Relaxed structures: Ba3Ge2Si2

Hydrostatic pressure was applied to Ba3Ge2Si2. The atoms and the lattice relaxed at each pressure.

Ba3Ge2Si2 (Immm), at 1.5 GPa, relaxed in r2SCAN (VASP):
{"group": "Immm", "cell": {"a": 4.137, "b": 5.041, "c": 19.04}, "sites": [["Ba", "2a", 0, 0, 0], ["Ba", "4j", 0, 0.5, 0.3166], ["Ge", "4j", 0, 0.5, 0.1337], ["Si", "4i", 0, 0, 0.4371]]}

Ba3Ge2Si2 (Immm), at 1.5 GPa, relaxed in PBEsol (GPAW):
{"group": "Immm", "cell": {"a": 4.097, "b": 4.944, "c": 19.012}, "sites": [["Ba", "2a", 0, 0, 0], ["Ba", "4j", 0, 0.5, 0.3155], ["Ge", "4j", 0, 0.5, 0.1342], ["Si", "4i", 0, 0, 0.4376]]}

Ba3Ge2Si2 (Immm), at 3 GPa, relaxed in r2SCAN (VASP):
{"group": "Immm", "cell": {"a": 4.09, "b": 4.993, "c": 18.875}, "sites": [["Ba", "2a", 0, 0, 0], ["Ba", "4j", 0, 0.5, 0.3156], ["Ge", "4j", 0, 0.5, 0.1341], ["Si", "4i", 0, 0, 0.437]]}

Ba3Ge2Si2 (Immm), at 3 GPa, relaxed in PBEsol (GPAW):
{"group": "Immm", "cell": {"a": 4.056, "b": 4.892, "c": 18.856}, "sites": [["Ba", "2a", 0, 0, 0], ["Ba", "4j", 0, 0.5, 0.3145], ["Ge", "4j", 0, 0.5, 0.1346], ["Si", "4i", 0, 0, 0.4375]]}

Ba3Ge2Si2 (Immm), at 4.5 GPa, relaxed in r2SCAN (VASP):
{"group": "Immm", "cell": {"a": 4.051, "b": 4.947, "c": 18.737}, "sites": [["Ba", "2a", 0, 0, 0], ["Ba", "4j", 0, 0.5, 0.3147], ["Ge", "4j", 0, 0.5, 0.1344], ["Si", "4i", 0, 0, 0.4369]]}

Ba3Ge2Si2 (Immm), at 4.5 GPa, relaxed in PBEsol (GPAW):
{"group": "Immm", "cell": {"a": 4.021, "b": 4.842, "c": 18.728}, "sites": [["Ba", "2a", 0, 0, 0], ["Ba", "4j", 0, 0.5, 0.3135], ["Ge", "4j", 0, 0.5, 0.1349], ["Si", "4i", 0, 0, 0.4375]]}

Ba3Ge2Si2 (Immm), at 6 GPa, relaxed in r2SCAN (VASP):
{"group": "Immm", "cell": {"a": 4.017, "b": 4.904, "c": 18.616}, "sites": [["Ba", "2a", 0, 0, 0], ["Ba", "4j", 0, 0.5, 0.3139], ["Ge", "4j", 0, 0.5, 0.1346], ["Si", "4i", 0, 0, 0.4369]]}

Ba3Ge2Si2 (Immm), at 6 GPa, relaxed in PBEsol (GPAW):
{"group": "Immm", "cell": {"a": 3.991, "b": 4.793, "c": 18.618}, "sites": [["Ba", "2a", 0, 0, 0], ["Ba", "4j", 0, 0.5, 0.3126], ["Ge", "4j", 0, 0.5, 0.135], ["Si", "4i", 0, 0, 0.4374]]}
